Relaxed structures from a DFT study of B on Si's site in Si2ON2 (Cmc21)

They can include metastable forms and reference structures, such as a clean host or a free molecule. Learned potentials proposed many of the starting structures, and made any amorphous part.

A periodic cell (BN32O16Si31, charge +1, net moment 2 μB), relaxed in DD-RSH-CAM:
80
Lattice="8.8846 -5.5009 0 -8.8846 -5.5009 0 0 -5.5009 -9.712" pbc="T T T"
Si 2.822 -12.995 -9.694
Si -2.809 -12.939 -9.696
Si -1.58 -10.17 -9.704
Si 1.568 -10.191 -9.708
B -7.319 -10.143 -9.664
Si -2.891 -7.426 -9.707
O 0.153 -15.555 -9.578
O -4.412 -12.683 -9.472
O 4.405 -12.736 -9.493
O -0.001 -9.914 -9.515
N 2.382 -14.524 -8.982
N 6.898 -11.665 -8.958
N -6.851 -11.563 -8.974
N -2.344 -14.42 -8.942
N -1.977 -11.658 -8.931
N 1.97 -11.689 -8.946
N -2.461 -8.914 -8.942
N 2.429 -8.894 -8.936
Si -1.584 -11.808 -7.269
Si 1.567 -11.813 -7.284
Si -6.057 -9.075 -7.316
Si -2.889 -9.067 -7.287
Si 2.884 -9.071 -7.28
Si 6.06 -9.073 -7.296
Si -1.595 -6.328 -7.299
O 0.005 -6.601 -7.185
Si 1.563 -6.299 -7.23
O -0.007 -12.043 -7.059
O -4.473 -9.316 -7.115
O 4.466 -9.312 -7.144
N -2.452 -13.084 -6.512
N 2.431 -13.084 -6.523
N -6.91 -10.327 -6.499
N -2.017 -10.325 -6.507
N 2.006 -10.327 -6.507
N 6.914 -10.34 -6.514
N -2.462 -7.58 -6.515
N 2.465 -7.568 -6.521
Si -1.595 -10.182 -4.853
Si 1.563 -10.181 -4.857
Si -6.016 -7.431 -4.865
Si -2.865 -7.429 -4.852
Si 6.014 -7.441 -4.855
Si 2.858 -7.423 -4.847
Si -1.583 -4.683 -4.85
Si 1.571 -4.669 -4.837
O -0.011 -9.936 -4.655
O -4.446 -7.166 -4.663
O 4.432 -7.195 -4.646
O -0.004 -4.416 -4.647
N -2.002 -11.675 -4.086
N 1.993 -11.661 -4.064
N -6.429 -8.911 -4.077
N -2.461 -8.918 -4.08
N 2.426 -8.917 -4.066
N 6.409 -8.931 -4.081
N -1.985 -6.171 -4.082
N 1.982 -6.165 -4.081
Si -2.845 -9.062 -2.416
Si 2.879 -9.017 -2.426
Si -7.343 -6.363 -2.429
Si -1.582 -6.309 -2.422
Si 1.566 -6.3 -2.423
Si 7.274 -6.315 -2.428
Si -2.877 -3.575 -2.421
Si 2.885 -3.576 -2.43
O -0.018 -12.073 -2.218
O 4.416 -9.376 -2.201
O -4.43 -9.312 -2.205
O -0.003 -6.558 -2.216
N -1.942 -10.314 -1.66
N -6.41 -7.558 -1.651
N 2.431 -7.575 -1.655
N 6.388 -7.573 -1.664
N -1.994 -4.822 -1.652
N 1.991 -4.815 -1.654
N -2.451 -7.571 -1.65
N 1.976 -10.328 -1.53
Si 7.428 -4.694 -0.009
Si 2.927 -1.967 -0.018
